Relaxed structures: TiVSi4

In TiVSi4, one V atom in 6 was replaced by Mn or W. All runs used one cell of 36 atoms, in which the atoms and the lattice relaxed.

Mn substituting for V in TiVSi4 (Amm2), 1 in 6, spin-polarized, relaxed in PBE:
36
Lattice="7.1476 -3.484 0 -0.0001 -5.2263 -6.5888 0.0001 5.2263 -6.5888" pbc="T T T"
Si 3.585 -1.744 -12.411
Ti 5.368 -3.489 -11.791
Ti 1.788 -0.001 -11.791
Si 3.574 -3.484 -9.858
Si 3.585 0.003 -9.861
Si 5.349 -5.229 -9.801
Si 1.798 -1.74 -9.801
Si 5.371 -1.74 -9.839
Si 0.001 -0.002 -9.834
Si 1.785 1.743 -9.826
V 3.524 -5.227 -7.958
Mn 0 -1.742 -8.027
V 3.623 -1.741 -7.958
V 7.139 -1.709 -7.959
V 3.574 1.742 -7.95
Si 5.375 -6.936 -7.452
Si 1.772 -0.032 -7.452
Si 5.383 -3.527 -7.449
Si 1.764 -3.441 -7.449
Si 5.362 0.011 -7.4
Si 1.786 3.473 -7.4
Si 3.574 -3.484 -5.855
Si 7.146 -6.967 -5.839
Si 0.002 -0.001 -5.839
Si 3.563 0.002 -5.823
Si 0 3.484 -5.801
Ti 5.361 -5.223 -5.237
Ti 1.787 -1.746 -5.237
Ti 5.359 -1.741 -5.203
Ti 1.78 1.747 -5.203
Si 0 -1.742 -3.286
Si 3.563 -1.745 -3.272
Si 1.777 -0.002 -3.25
Si 5.362 -3.485 -3.237
Si 7.147 -1.74 -3.245
V 0.009 -0.033 -1.37

W substituting for V in TiVSi4 (Amm2), 1 in 6, relaxed in PBE:
36
Lattice="7.1494 -3.4878 0 0.0012 -5.2293 -6.6546 -0.0012 5.2293 -6.6546" pbc="T T T"
Si 3.568 -1.738 -12.537
Ti 5.353 -3.486 -11.926
Ti 1.791 0 -11.924
Si 3.575 -3.487 -9.955
Si 7.148 -3.466 -10.007
Si 1.804 -1.743 -9.973
Si 3.571 0.002 -9.957
Si 5.355 -1.743 -9.926
Si 1.788 1.744 -9.93
V 3.597 -5.233 -8.052
W 0 -1.743 -8.069
V 3.553 -1.741 -8.052
V 0.002 1.727 -8.057
V 3.574 1.742 -8.055
Si 5.352 -7.003 -7.465
Si 1.805 -3.519 -7.464
Si 5.345 -3.455 -7.464
Si 1.798 0.029 -7.465
Si 5.361 -0.006 -7.499
Si 1.787 3.49 -7.499
Si 3.575 -3.487 -5.856
Si 3.581 -0.007 -5.882
Si -0.001 3.486 -5.898
Si 0.001 -3.498 -5.846
Si 0 0.011 -5.846
Ti 5.367 -5.231 -5.256
Ti 1.783 -1.743 -5.256
Ti 5.358 -1.745 -5.27
Ti 1.796 1.741 -5.271
Si 0.002 1.721 -3.353
Si 5.361 -3.488 -3.275
Si 0 -1.743 -3.297
Si 3.578 -1.747 -3.303
Si 1.794 -0.002 -3.271
Si 5.345 -0.002 -3.318
V 7.147 -3.472 -1.402
